Relaxed structures: Cr3B4

A uniaxial stress strained Cr3B4 along [001]. Positive strain is tensile. The atoms and the rest of the lattice relaxed, so that the only stress is the imposed one.

Cr3B4 (Immm), relaxed in r2SCAN (VASP):
{"group": "Immm", "cell": {"a": 2.901, "b": 2.927, "c": 12.981}, "sites": [["B", "4i", 0, 0, 0.4336], ["B", "4j", 0, 0.5, 0.3597], ["Cr", "2a", 0, 0, 0], ["Cr", "4j", 0, 0.5, 0.1859]]}

Cr3B4 (Immm), -0.8% uniaxial strain along [001], relaxed in r2SCAN (VASP):
{"group": "Immm", "cell": {"a": 2.907, "b": 2.932, "c": 12.877}, "sites": [["B", "4i", 0, 0, 0.4335], ["B", "4j", 0, 0.5, 0.3597], ["Cr", "2a", 0, 0, 0], ["Cr", "4j", 0, 0.5, 0.186]]}

Cr3B4 (Immm), -0.8% uniaxial strain along [001], relaxed in PBEsol (VASP):
{"group": "Immm", "cell": {"a": 2.889, "b": 2.926, "c": 12.832}, "sites": [["B", "4i", 0, 0, 0.4334], ["B", "4j", 0, 0.5, 0.3595], ["Cr", "2a", 0, 0, 0], ["Cr", "4j", 0, 0.5, 0.1862]]}

Cr3B4 (Immm), -1.6% uniaxial strain along [001], relaxed in r2SCAN (VASP):
{"group": "Immm", "cell": {"a": 2.913, "b": 2.937, "c": 12.774}, "sites": [["B", "4i", 0, 0, 0.4334], ["B", "4j", 0, 0.5, 0.3596], ["Cr", "2a", 0, 0, 0], ["Cr", "4j", 0, 0.5, 0.1861]]}

Cr3B4 (Immm), -1.6% uniaxial strain along [001], relaxed in PBEsol (VASP):
{"group": "Immm", "cell": {"a": 2.895, "b": 2.93, "c": 12.728}, "sites": [["B", "4i", 0, 0, 0.4333], ["B", "4j", 0, 0.5, 0.3594], ["Cr", "2a", 0, 0, 0], ["Cr", "4j", 0, 0.5, 0.1862]]}

Cr3B4 (Immm), -2.4% uniaxial strain along [001], relaxed in r2SCAN (VASP):
{"group": "Immm", "cell": {"a": 2.92, "b": 2.941, "c": 12.67}, "sites": [["B", "4i", 0, 0, 0.4332], ["B", "4j", 0, 0.5, 0.3596], ["Cr", "2a", 0, 0, 0], ["Cr", "4j", 0, 0.5, 0.1861]]}

Cr3B4 (Immm), -2.4% uniaxial strain along [001], relaxed in PBEsol (VASP):
{"group": "Immm", "cell": {"a": 2.903, "b": 2.934, "c": 12.625}, "sites": [["B", "4i", 0, 0, 0.4331], ["B", "4j", 0, 0.5, 0.3594], ["Cr", "2a", 0, 0, 0], ["Cr", "4j", 0, 0.5, 0.1862]]}

Cr3B4 (Immm), -2.4% uniaxial strain along [001], other dimensions held, relaxed in r2SCAN (VASP):
{"group": "Immm", "cell": {"a": 2.901, "b": 2.927, "c": 12.67}, "sites": [["B", "4i", 0, 0, 0.4333], ["B", "4j", 0, 0.5, 0.3596], ["Cr", "2a", 0, 0, 0], ["Cr", "4j", 0, 0.5, 0.1862]]}

Cr3B4 (Immm), -2.4% uniaxial strain along [001], other dimensions held, relaxed in PBEsol (VASP):
{"group": "Immm", "cell": {"a": 2.882, "b": 2.921, "c": 12.625}, "sites": [["B", "4i", 0, 0, 0.4332], ["B", "4j", 0, 0.5, 0.3594], ["Cr", "2a", 0, 0, 0], ["Cr", "4j", 0, 0.5, 0.1864]]}
